Trigonal TlIrCrO6 from first principles

The starting structure is a calculated one from the Alexandria database (agm005093879).

Method
Structure relaxed by r2SCAN in the program VASP. Relaxed separately: the machine-learned potential SevenNet-0.

Computing times, on virtual CPUs of a shared Intel Xeon server
Method | k-points | One run
r2SCAN (VASP) | 7×7×7 | not given
r2SCAN (GPAW) | 7×7×7 | 16 min on 8 CPUs
rSCAN (VASP) | 7×7×7 | not given
SevenNet-0 | n/a | under 1 s on 1 CPU
One run is the wall time to compute the 9-atom cell from scratch, at fixed geometry with those k-points, plus any analysis of its bands, orbitals and charges, which differs between methods.

r2SCAN tends to overstate a metal's moments. r2SCAN often misses the gap of magnetic compounds like this one. The spins were started parallel, and another order may lie lower.

Structure
The crystal is trigonal (P312). Its primitive cell in extended XYZ format, in Å:
9
Lattice="5.1084 0 0 -2.5542 4.424 0 0 0 4.736" pbc="T T T"
O -0.68 4.406 3.426
O -0.922 1.632 3.426
O 1.602 2.809 3.426
O -1.602 2.809 1.31
O 0.68 4.406 1.31
O 0.922 1.632 1.31
Cr 0 2.949 2.368
Ir 2.554 1.475 2.368
Tl 0 0 0

Properties
Volume per atom (Å³): SevenNet-0 gives 12.43
Bulk modulus (GPa): SevenNet-0 gives 82

The hybrid HSE06 in the program VASP has no result, as it failed a test of convergence.

Stability
At 0 K, SevenNet-0 finds no imaginary vibration in a supercell of 72 atoms.